Relaxed structures: Ge3Si

A uniaxial stress strained Ge3Si along [100]. Positive strain is tensile. Indices refer to the conventional cell of the ordered crystal (P-4m2). On the cubic axes of the simpler crystal in which Si and Ge aren't told apart, [100] is of the type <110>. The atoms and the rest of the lattice relaxed, so that the only stress is the imposed one.

Ge3Si (P-4m2), -1.5% uniaxial strain along [100], relaxed in PBE (GPAW):
{"group": "Pmm2", "cell": {"a": 3.962, "b": 4.024, "c": 5.712}, "sites": [["Ge", "1b", 0, 0.5, 0.2571], ["Ge", "1c", 0.5, 0, 0.7448], ["Ge", "1d", 0.5, 0.5, 0.999], ["Si", "1a", 0, 0, 0.4991]]}

Ge3Si (P-4m2), -0.75% uniaxial strain along [100], relaxed in PBE (GPAW):
{"group": "Pmm2", "cell": {"a": 3.992, "b": 4.023, "c": 5.697}, "sites": [["Ge", "1b", 0, 0.5, 0.2567], ["Ge", "1c", 0.5, 0, 0.7443], ["Ge", "1d", 0.5, 0.5, 0.9995], ["Si", "1a", 0, 0, 0.4995]]}

Ge3Si (P-4m2), +0.75% uniaxial strain along [100], relaxed in PBE (GPAW):
{"group": "Pmm2", "cell": {"a": 4.021, "b": 4.052, "c": 5.668}, "sites": [["Ge", "1b", 0, 0.5, 0.2567], ["Ge", "1c", 0.5, 0, 0.7442], ["Ge", "1d", 0.5, 0.5, 0.9995], ["Si", "1a", 0, 0, 0.4996]]}

Ge3Si (P-4m2), +1.5% uniaxial strain along [100], relaxed in PBE (GPAW):
{"group": "Pmm2", "cell": {"a": 4.021, "b": 4.082, "c": 5.653}, "sites": [["Ge", "1b", 0, 0.5, 0.2572], ["Ge", "1c", 0.5, 0, 0.7447], ["Ge", "1d", 0.5, 0.5, 0.999], ["Si", "1a", 0, 0, 0.4991]]}

Ge3Si (P-4m2), +1.5% uniaxial strain along [100], other dimensions held, relaxed in PBE (GPAW):
{"group": "Pmm2", "cell": {"a": 4.022, "b": 4.082, "c": 5.683}, "sites": [["Ge", "1b", 0, 0.5, 0.2571], ["Ge", "1c", 0.5, 0, 0.7447], ["Ge", "1d", 0.5, 0.5, 0.9991], ["Si", "1a", 0, 0, 0.4992]]}
